Relaxed structures: SrHfO3

The amount of Te in SrHfO3 was varied, by putting it in place of one Hf atom in cells of 40 and 20 atoms. In each cell the atoms and the lattice relaxed.

SrHfO3 (I4/mcm), relaxed in HSE06:
{"group": "I4/mcm", "cell": {"a": 5.746, "c": 8.288}, "sites": [["Hf", "4c", 0, 0, 0], ["O", "4a", 0, 0, 0.25], ["O", "8h", 0.1959, 0.3041, 0.5], ["Sr", "4b", 0, 0.5, 0.25]]}

SrHfO3 (I4/mcm), relaxed in r2SCAN+SOC:
{"group": "I4/mcm", "cell": {"a": 5.741, "c": 8.291}, "sites": [["Hf", "4c", 0, 0, 0], ["O", "4a", 0, 0, 0.25], ["O", "8h", 0.196, 0.304, 0.5], ["Sr", "4b", 0, 0.5, 0.25]]}

Te substituting for Hf in SrHfO3 (I4/mcm), 12.5% Te, relaxed in HSE06 (doubtful: the cell's symmetry or starting geometry may have kept it from a lower structure):
{"group": "I4/m", "cell": {"a": 8.15, "c": 16.65}, "sites": [["Hf", "2b", 0, 0, 0.5], ["Hf", "4c", 0, 0.5, 0], ["Hf", "4d", 0, 0.5, 0.25], ["Hf", "4e", 0, 0, 0.2515], ["O", "4e", 0, 0, 0.1282], ["O", "4e", 0, 0, 0.3757], ["O", "8g", 0, 0.5, 0.1251], ["O", "8h", 0.0569, 0.2499, 0.5], ["O", "8h", 0.0631, 0.2552, 0], ["O", "16i", 0.0527, 0.7499, 0.2514], ["Sr", "16i", 0.2484, 0.2496, 0.3743], ["Te", "2a", 0, 0, 0]]}

Te substituting for Hf in SrHfO3 (I4/mcm), 12.5% Te, relaxed in PBEsol (doubtful: the cell's symmetry or starting geometry may have kept it from a lower structure):
{"group": "I4/m", "cell": {"a": 8.109, "c": 16.624}, "sites": [["Hf", "2b", 0, 0, 0.5], ["Hf", "4c", 0, 0.5, 0], ["Hf", "4d", 0, 0.5, 0.25], ["Hf", "4e", 0, 0, 0.2517], ["O", "4e", 0, 0, 0.1287], ["O", "4e", 0, 0, 0.3757], ["O", "8g", 0, 0.5, 0.1251], ["O", "8h", 0.0597, 0.2498, 0.5], ["O", "8h", 0.0674, 0.256, 0], ["O", "16i", 0.0559, 0.7499, 0.2516], ["Sr", "16i", 0.2479, 0.2498, 0.3742], ["Te", "2a", 0, 0, 0]]}

Te substituting for Hf in SrHfO3 (I4/mcm), 12.5% Te, relaxed in r2SCAN (doubtful: the cell's symmetry or starting geometry may have kept it from a lower structure):
{"group": "I4/m", "cell": {"a": 8.148, "c": 16.67}, "sites": [["Hf", "2b", 0, 0, 0.5], ["Hf", "4c", 0, 0.5, 0], ["Hf", "4d", 0, 0.5, 0.25], ["Hf", "4e", 0, 0, 0.2518], ["O", "4e", 0, 0, 0.1286], ["O", "4e", 0, 0, 0.3757], ["O", "8g", 0, 0.5, 0.1251], ["O", "8h", 0.0571, 0.2499, 0.5], ["O", "8h", 0.064, 0.2559, 0], ["O", "16i", 0.0526, 0.7499, 0.2515], ["Sr", "16i", 0.2482, 0.2499, 0.3742], ["Te", "2a", 0, 0, 0]]}

Te substituting for Hf in SrHfO3 (I4/mcm), 12.5% Te, relaxed in r2SCAN+SOC (doubtful: the cell's symmetry or starting geometry may have kept it from a lower structure):
{"group": "I4/m", "cell": {"a": 8.146, "c": 16.666}, "sites": [["Hf", "2b", 0, 0, 0.5], ["Hf", "4c", 0, 0.5, 0], ["Hf", "4d", 0, 0.5, 0.25], ["Hf", "4e", 0, 0, 0.2518], ["O", "4e", 0, 0, 0.1287], ["O", "4e", 0, 0, 0.3757], ["O", "8g", 0, 0.5, 0.1251], ["O", "8h", 0.057, 0.2499, 0.5], ["O", "8h", 0.064, 0.256, 0], ["O", "16i", 0.0524, 0.7499, 0.2515], ["Sr", "16i", 0.2482, 0.2499, 0.3742], ["Te", "2a", 0, 0, 0]]}

Te substituting for Hf in SrHfO3 (I4/mcm), 25% Te, relaxed in HSE06 (doubtful: the cell's symmetry or starting geometry may have kept it from a lower structure):
{"group": "P4/m", "cell": {"a": 5.781, "c": 8.36}, "sites": [["Hf", "1b", 0, 0, 0.5], ["Hf", "1c", 0.5, 0.5, 0], ["Hf", "1d", 0.5, 0.5, 0.5], ["O", "2g", 0, 0, 0.2549], ["O", "2h", 0.5, 0.5, 0.2506], ["O", "4j", 0.19, 0.6794, 0], ["O", "4k", 0.1987, 0.3016, 0.5], ["Sr", "4i", 0, 0.5, 0.2528], ["Te", "1a", 0, 0, 0]]}

Te substituting for Hf in SrHfO3 (I4/mcm), 25% Te, relaxed in PBEsol (doubtful: the cell's symmetry or starting geometry may have kept it from a lower structure):
{"group": "P4/m", "cell": {"a": 5.754, "c": 8.351}, "sites": [["Hf", "1b", 0, 0, 0.5], ["Hf", "1c", 0.5, 0.5, 0], ["Hf", "1d", 0.5, 0.5, 0.5], ["O", "2g", 0, 0, 0.2558], ["O", "2h", 0.5, 0.5, 0.2507], ["O", "4j", 0.187, 0.6748, 0], ["O", "4k", 0.1956, 0.3047, 0.5], ["Sr", "4i", 0, 0.5, 0.2534], ["Te", "1a", 0, 0, 0]]}

Te substituting for Hf in SrHfO3 (I4/mcm), 25% Te, relaxed in r2SCAN (doubtful: the cell's symmetry or starting geometry may have kept it from a lower structure):
{"group": "P4/m", "cell": {"a": 5.781, "c": 8.374}, "sites": [["Hf", "1b", 0, 0, 0.5], ["Hf", "1c", 0.5, 0.5, 0], ["Hf", "1d", 0.5, 0.5, 0.5], ["O", "2g", 0, 0, 0.2556], ["O", "2h", 0.5, 0.5, 0.2507], ["O", "4j", 0.1896, 0.6776, 0], ["O", "4k", 0.199, 0.3013, 0.5], ["Sr", "4i", 0, 0.5, 0.2532], ["Te", "1a", 0, 0, 0]]}

Te substituting for Hf in SrHfO3 (I4/mcm), 25% Te, relaxed in r2SCAN+SOC (doubtful: the cell's symmetry or starting geometry may have kept it from a lower structure):
{"group": "P4/m", "cell": {"a": 5.78, "c": 8.372}, "sites": [["Hf", "1b", 0, 0, 0.5], ["Hf", "1c", 0.5, 0.5, 0], ["Hf", "1d", 0.5, 0.5, 0.5], ["O", "2g", 0, 0, 0.2557], ["O", "2h", 0.5, 0.5, 0.2507], ["O", "4j", 0.1897, 0.6775, 0], ["O", "4k", 0.1992, 0.3012, 0.5], ["Sr", "4i", 0, 0.5, 0.2533], ["Te", "1a", 0, 0, 0]]}
